Relaxed structures: Pt2PdNiSi4

Biaxial strain was applied to Pt2PdNiSi4 in the (010) plane. Positive strain is tensile. Indices refer to the conventional cell of the ordered crystal (Pm). The atoms and the rest of the lattice relaxed, so that the only stress is the imposed one.

Pt2PdNiSi4 (Pm), relaxed in LDA (VASP):
{"group": "Pm", "cell": {"a": 5.418, "b": 3.501, "c": 5.853, "beta": 90.23}, "sites": [["Ni", "1a", 0.5043, 0, 0.3036], ["Pd", "1a", 0.0062, 0, 0.1952], ["Pt", "1b", 0, 0.5, 0.8115], ["Pt", "1b", 0.4968, 0.5, 0.6825], ["Si", "1a", 0.1846, 0, 0.5741], ["Si", "1a", 0.6684, 0, 0.9312], ["Si", "1b", 0.3332, 0.5, 0.0961], ["Si", "1b", 0.8064, 0.5, 0.4059]]}

Pt2PdNiSi4 (Pm), -0.5% biaxial strain in the (010) plane, relaxed in LDA (VASP):
{"group": "Pm", "cell": {"a": 5.392, "b": 3.52, "c": 5.824, "beta": 90.23}, "sites": [["Ni", "1a", 0.5047, 0, 0.3041], ["Pd", "1a", 0.0066, 0, 0.1946], ["Pt", "1b", 0.4965, 0.5, 0.6823], ["Pt", "1b", 0.9997, 0.5, 0.8117], ["Si", "1a", 0.1841, 0, 0.5753], ["Si", "1a", 0.6676, 0, 0.93], ["Si", "1b", 0.3337, 0.5, 0.0978], ["Si", "1b", 0.807, 0.5, 0.4042]]}

Pt2PdNiSi4 (Pm), -1% biaxial strain in the (010) plane, relaxed in LDA (VASP):
{"group": "Pm", "cell": {"a": 5.365, "b": 3.541, "c": 5.794, "beta": 90.23}, "sites": [["Ni", "1a", 0.5051, 0, 0.3045], ["Pd", "1a", 0.007, 0, 0.1942], ["Pt", "1b", 0.4962, 0.5, 0.6821], ["Pt", "1b", 0.9993, 0.5, 0.812], ["Si", "1a", 0.1837, 0, 0.5765], ["Si", "1a", 0.6669, 0, 0.9287], ["Si", "1b", 0.3343, 0.5, 0.0995], ["Si", "1b", 0.8075, 0.5, 0.4026]]}

Pt2PdNiSi4 (Pm), -1.5% biaxial strain in the (010) plane, relaxed in LDA (VASP):
{"group": "Pm", "cell": {"a": 5.337, "b": 3.56, "c": 5.765, "beta": 90.23}, "sites": [["Ni", "1a", 0.5055, 0, 0.3049], ["Pd", "1a", 0.0075, 0, 0.1937], ["Pt", "1b", 0.4959, 0.5, 0.6819], ["Pt", "1b", 0.9989, 0.5, 0.8122], ["Si", "1a", 0.1832, 0, 0.5779], ["Si", "1a", 0.6662, 0, 0.9273], ["Si", "1b", 0.3348, 0.5, 0.1013], ["Si", "1b", 0.808, 0.5, 0.4008]]}

Pt2PdNiSi4 (Pm), -1.5% biaxial strain in the (010) plane, other dimensions held, relaxed in LDA (VASP):
{"group": "Pm", "cell": {"a": 5.337, "b": 3.501, "c": 5.765, "beta": 90.23}, "sites": [["Ni", "1a", 0.5065, 0, 0.3058], ["Pd", "1a", 0.0085, 0, 0.1931], ["Pt", "1b", 0.4949, 0.5, 0.6813], ["Pt", "1b", 0.9979, 0.5, 0.8122], ["Si", "1a", 0.1823, 0, 0.5753], ["Si", "1a", 0.6658, 0, 0.93], ["Si", "1b", 0.3356, 0.5, 0.0993], ["Si", "1b", 0.8084, 0.5, 0.403]]}
